Relaxed structures: MgAgZn2Se4

In MgAgZn2Se4, every Se atom was replaced by S or Te. Each began in the structure of MgAgZn2Se4, and the atoms and the lattice relaxed within its symmetry.

MgAgZn2Se4 (Ama2), relaxed in r2SCAN+SOC:
{"group": "Ama2", "cell": {"a": 8.11, "b": 8.297, "c": 11.615}, "sites": [["Ag", "4a", 0, 0, 0.0014], ["Mg", "4b", 0.25, 0.2591, 0.2495], ["Se", "4b", 0.25, 0.0126, 0.6206], ["Se", "4b", 0.25, 0.4951, 0.6331], ["Se", "8c", 0.0085, 0.259, 0.8742], ["Zn", "4a", 0, 0, 0.4967], ["Zn", "4b", 0.25, 0.2503, 0.7502]]}

MgAgZn2Se4 (Ama2), relaxed in HSE06:
{"group": "Ama2", "cell": {"a": 8.085, "b": 8.341, "c": 11.733}, "sites": [["Ag", "4a", 0, 0, 0.0011], ["Mg", "4b", 0.25, 0.2597, 0.2493], ["Se", "4b", 0.25, 0.0116, 0.6209], ["Se", "4b", 0.25, 0.4956, 0.6337], ["Se", "8c", 0.0074, 0.2588, 0.8742], ["Zn", "4a", 0, 0, 0.4961], ["Zn", "4b", 0.25, 0.2488, 0.7505]]}

MgAgZn2S4 (Ama2), relaxed in PBEsol:
{"group": "Ama2", "cell": {"a": 7.685, "b": 7.839, "c": 10.991}, "sites": [["Ag", "4a", 0, 0, 0.0026], ["Mg", "4b", 0.25, 0.2599, 0.2497], ["S", "4b", 0.25, 0.014, 0.6197], ["S", "4b", 0.25, 0.4947, 0.6326], ["S", "8c", 0.0097, 0.2588, 0.8745], ["Zn", "4a", 0, 0, 0.4967], ["Zn", "4b", 0.25, 0.2504, 0.7499]]}

MgAgZn2S4 (Ama2), relaxed in r2SCAN+SOC:
{"group": "Ama2", "cell": {"a": 7.725, "b": 7.885, "c": 11.095}, "sites": [["Ag", "4a", 0, 0, 0.0036], ["Mg", "4b", 0.25, 0.2604, 0.2498], ["S", "4b", 0.25, 0.0128, 0.6199], ["S", "4b", 0.25, 0.4959, 0.6342], ["S", "8c", 0.0087, 0.2596, 0.8731], ["Zn", "4a", 0, 0, 0.4962], ["Zn", "4b", 0.25, 0.2499, 0.75]]}

MgAgZn2S4 (Ama2), relaxed in HSE06:
{"group": "Ama2", "cell": {"a": 7.699, "b": 7.928, "c": 11.211}, "sites": [["Ag", "4a", 0, 0, 0.0038], ["Mg", "4b", 0.25, 0.2611, 0.2496], ["S", "4b", 0.25, 0.0116, 0.6204], ["S", "4b", 0.25, 0.4967, 0.6344], ["S", "8c", 0.0074, 0.2593, 0.873], ["Zn", "4a", 0, 0, 0.4955], ["Zn", "4b", 0.25, 0.2482, 0.7503]]}

MgAgZn2Te4 (Ama2), relaxed in PBEsol:
{"group": "Ama2", "cell": {"a": 8.691, "b": 8.86, "c": 12.35}, "sites": [["Ag", "4a", 0, 0, 0.9994], ["Mg", "4b", 0.25, 0.2559, 0.2493], ["Te", "4b", 0.25, 0.0145, 0.6206], ["Te", "4b", 0.25, 0.4923, 0.6278], ["Te", "8c", 0.0106, 0.2557, 0.8776], ["Zn", "4a", 0, 0, 0.4977], ["Zn", "4b", 0.25, 0.2522, 0.7501]]}

MgAgZn2Te4 (Ama2), relaxed in r2SCAN+SOC:
{"group": "Ama2", "cell": {"a": 8.768, "b": 8.945, "c": 12.454}, "sites": [["Ag", "4a", 0, 0, 0.9988], ["Mg", "4b", 0.25, 0.2554, 0.2495], ["Te", "4b", 0.25, 0.013, 0.6214], ["Te", "4b", 0.25, 0.4928, 0.6289], ["Te", "8c", 0.0096, 0.2572, 0.8766], ["Zn", "4a", 0, 0, 0.498], ["Zn", "4b", 0.25, 0.2521, 0.7503]]}

MgAgZn2Te4 (Ama2), relaxed in HSE06:
{"group": "Ama2", "cell": {"a": 8.728, "b": 8.977, "c": 12.563}, "sites": [["Ag", "4a", 0, 0, 0.9987], ["Mg", "4b", 0.25, 0.2565, 0.2492], ["Te", "4b", 0.25, 0.0122, 0.6215], ["Te", "4b", 0.25, 0.4936, 0.6301], ["Te", "8c", 0.0086, 0.2568, 0.8765], ["Zn", "4a", 0, 0, 0.4972], ["Zn", "4b", 0.25, 0.2507, 0.7503]]}

MgAgZn2Te4 (Ama2), held on the lattice of MgAgZn2Se4, relaxed in r2SCAN:
{"group": "Ama2", "cell": {"a": 8.111, "b": 8.292, "c": 11.622}, "sites": [["Ag", "4a", 0, 0, 0.0107], ["Mg", "4b", 0.25, 0.4905, 0.348], ["Te", "4b", 0.25, 0.0225, 0.6105], ["Te", "4b", 0.25, 0.092, 0.1432], ["Te", "8c", 0.0017, 0.2481, 0.3503], ["Zn", "4a", 0, 0, 0.4816], ["Zn", "4b", 0.25, 0.3013, 0.7054]]}

MgAgZn2Te4 (Ama2), held on the lattice of MgAgZn2Se4, relaxed in PBEsol:
{"group": "Ama2", "cell": {"a": 8.07, "b": 8.245, "c": 11.52}, "sites": [["Ag", "4a", 0, 0, 0.0125], ["Mg", "4b", 0.25, 0.4955, 0.3515], ["Te", "4b", 0.25, 0.0219, 0.6114], ["Te", "4b", 0.25, 0.1005, 0.1437], ["Te", "8c", 0.0034, 0.2478, 0.3487], ["Zn", "4a", 0, 0, 0.4811], ["Zn", "4b", 0.25, 0.3055, 0.7023]]}

MgAgZn2Te4 (Ama2), held on the lattice of MgAgZn2Se4, relaxed in r2SCAN+SOC:
{"group": "Ama2", "cell": {"a": 8.111, "b": 8.297, "c": 11.614}, "sites": [["Ag", "4a", 0, 0, 0.0101], ["Mg", "4b", 0.25, 0.4909, 0.3487], ["Te", "4b", 0.25, 0.0192, 0.6105], ["Te", "4b", 0.25, 0.0886, 0.1435], ["Te", "8c", 0.0021, 0.2481, 0.3502], ["Zn", "4a", 0, 0, 0.4814], ["Zn", "4b", 0.25, 0.2981, 0.7054]]}

MgAgZn2Te4 (Ama2), held on the lattice of MgAgZn2Se4, relaxed in HSE06:
{"group": "Ama2", "cell": {"a": 8.084, "b": 8.34, "c": 11.734}, "sites": [["Ag", "4a", 0, 0, 0.0117], ["Mg", "4b", 0.25, 0.4912, 0.3459], ["Te", "4b", 0.25, 0.026, 0.6114], ["Te", "4b", 0.25, 0.0973, 0.1439], ["Te", "8c", 0.0018, 0.2492, 0.3506], ["Zn", "4a", 0, 0, 0.4814], ["Zn", "4b", 0.25, 0.3057, 0.7043]]}
